Relaxed structures: CoPt5

In CoPt5, one Pt atom in 30 (next to 2 Co and 10 Pt) was replaced by Al or Au. All runs used one cell of 36 atoms, in which the atoms and the lattice relaxed.

Al substituting for Pt (next to 2 Co and 10 Pt) in CoPt5 (P-62m), 1 in 30, spin-polarized, relaxed in r2SCAN:
{"group": "Amm2", "cell": {"a": 9.081, "b": 8.239, "c": 14.248}, "sites": [["Al", "2b", 0.5, 0, 0.1125], ["Co", "4c", 0.2491, 0, 0.9978], ["Co", "4c", 0.2507, 0, 0.3333], ["Co", "4c", 0.2519, 0, 0.6671], ["Pt", "2a", 0, 0, 0.1101], ["Pt", "2a", 0, 0, 0.4434], ["Pt", "2a", 0, 0, 0.7763], ["Pt", "2b", 0.5, 0, 0.444], ["Pt", "2b", 0.5, 0, 0.7791], ["Pt", "4d", 0, 0.1651, 0.2775], ["Pt", "4d", 0, 0.1654, 0.6115], ["Pt", "4d", 0, 0.1659, 0.9441], ["Pt", "4e", 0.5, 0.1618, 0.951], ["Pt", "4e", 0.5, 0.1628, 0.2772], ["Pt", "4e", 0.5, 0.1688, 0.612], ["Pt", "8f", 0.2507, 0.165, 0.5], ["Pt", "8f", 0.252, 0.1656, 0.8331], ["Pt", "8f", 0.2546, 0.1628, 0.1649]]}

Al substituting for Pt (next to 2 Co and 10 Pt) in CoPt5 (P-62m), 1 in 30, spin-polarized, relaxed in PBEsol:
{"group": "Amm2", "cell": {"a": 8.99, "b": 8.193, "c": 14.137}, "sites": [["Al", "2b", 0.5, 0, 0.1124], ["Co", "4c", 0.2463, 0, 0.9975], ["Co", "4c", 0.2502, 0, 0.667], ["Co", "4c", 0.2503, 0, 0.3328], ["Pt", "2a", 0, 0, 0.1094], ["Pt", "2a", 0, 0, 0.4428], ["Pt", "2a", 0, 0, 0.7763], ["Pt", "2b", 0.5, 0, 0.4433], ["Pt", "2b", 0.5, 0, 0.779], ["Pt", "4d", 0, 0.1642, 0.612], ["Pt", "4d", 0, 0.1647, 0.2776], ["Pt", "4d", 0, 0.1648, 0.9445], ["Pt", "4e", 0.5, 0.1609, 0.9515], ["Pt", "4e", 0.5, 0.1626, 0.2775], ["Pt", "4e", 0.5, 0.1659, 0.6125], ["Pt", "8f", 0.2505, 0.1663, 0.4999], ["Pt", "8f", 0.2519, 0.1677, 0.8329], ["Pt", "8f", 0.2545, 0.1643, 0.1651]]}

Au substituting for Pt (next to 2 Co and 10 Pt) in CoPt5 (P-62m), 1 in 30, spin-polarized, relaxed in r2SCAN:
{"group": "Amm2", "cell": {"a": 9.1, "b": 8.245, "c": 14.339}, "sites": [["Au", "2a", 0, 0, 0.8921], ["Co", "4c", 0.2486, 0, 0.6672], ["Co", "4c", 0.2499, 0, 0.3331], ["Co", "4c", 0.2565, 0, 0.0014], ["Pt", "2a", 0, 0, 0.2242], ["Pt", "2a", 0, 0, 0.5565], ["Pt", "2b", 0.5, 0, 0.224], ["Pt", "2b", 0.5, 0, 0.5556], ["Pt", "2b", 0.5, 0, 0.8902], ["Pt", "4d", 0, 0.1642, 0.3887], ["Pt", "4d", 0, 0.1652, 0.7219], ["Pt", "4d", 0, 0.168, 0.0571], ["Pt", "4e", 0.5, 0.1652, 0.7211], ["Pt", "4e", 0.5, 0.1653, 0.3888], ["Pt", "4e", 0.5, 0.1665, 0.0554], ["Pt", "8f", 0.2488, 0.1681, 0.4997], ["Pt", "8f", 0.2499, 0.1649, 0.1659], ["Pt", "8f", 0.252, 0.1669, 0.8315]]}

Au substituting for Pt (next to 2 Co and 10 Pt) in CoPt5 (P-62m), 1 in 30, spin-polarized, relaxed in PBEsol:
{"group": "Amm2", "cell": {"a": 9.023, "b": 8.189, "c": 14.209}, "sites": [["Au", "2a", 0, 0, 0.8921], ["Co", "4c", 0.2493, 0, 0.6668], ["Co", "4c", 0.2502, 0, 0.3333], ["Co", "4c", 0.2548, 0, 0.0012], ["Pt", "2a", 0, 0, 0.2241], ["Pt", "2a", 0, 0, 0.5574], ["Pt", "2b", 0.5, 0, 0.224], ["Pt", "2b", 0.5, 0, 0.5567], ["Pt", "2b", 0.5, 0, 0.8904], ["Pt", "4d", 0, 0.1632, 0.3883], ["Pt", "4d", 0, 0.1647, 0.7215], ["Pt", "4d", 0, 0.166, 0.0563], ["Pt", "4e", 0.5, 0.1641, 0.3882], ["Pt", "4e", 0.5, 0.1642, 0.7209], ["Pt", "4e", 0.5, 0.1646, 0.0548], ["Pt", "8f", 0.2494, 0.1674, 0.4995], ["Pt", "8f", 0.25, 0.1665, 0.1663], ["Pt", "8f", 0.2517, 0.168, 0.8323]]}
